Relaxed structures: MnPd5

In MnPd5, every Pd atom was replaced by Ni, Pt or Au. Each began in the structure of MnPd5, and the atoms and the lattice relaxed within its symmetry.

MnPt5 (Amm2), spin-polarized, relaxed in r2SCAN:
{"group": "Amm2", "cell": {"a": 4.58, "b": 8.281, "c": 4.811}, "sites": [["Mn", "2a", 0, 0, 0.0011], ["Pt", "2b", 0.5, 0, 0.3346], ["Pt", "4d", 0, 0.1666, 0.5016], ["Pt", "4e", 0.5, 0.1681, 0.8306]]}

MnAu5 (Amm2), spin-polarized, relaxed in r2SCAN:
{"group": "Amm2", "cell": {"a": 4.778, "b": 8.685, "c": 4.991}, "sites": [["Au", "2b", 0.5, 0, 0.3261], ["Au", "4d", 0, 0.1665, 0.5003], ["Au", "4e", 0.5, 0.1635, 0.8367], ["Mn", "2a", 0, 0, 0.9999]]}

MnNi5 (Imm2), held on the lattice of MnPd5, spin-polarized, relaxed in PBEsol:
{"group": "Imm2", "cell": {"a": 8.182, "b": 8.947, "c": 4.741}, "sites": [["Mn", "2a", 0, 0, 0.9993], ["Mn", "2b", 0, 0.5, 0.9983], ["Ni", "4c", 0.1671, 0, 0.5006], ["Ni", "4c", 0.1688, 0.5, 0.4988], ["Ni", "4d", 0, 0.2476, 0.5801], ["Ni", "8e", 0.2101, 0.2494, 0.2109]]}
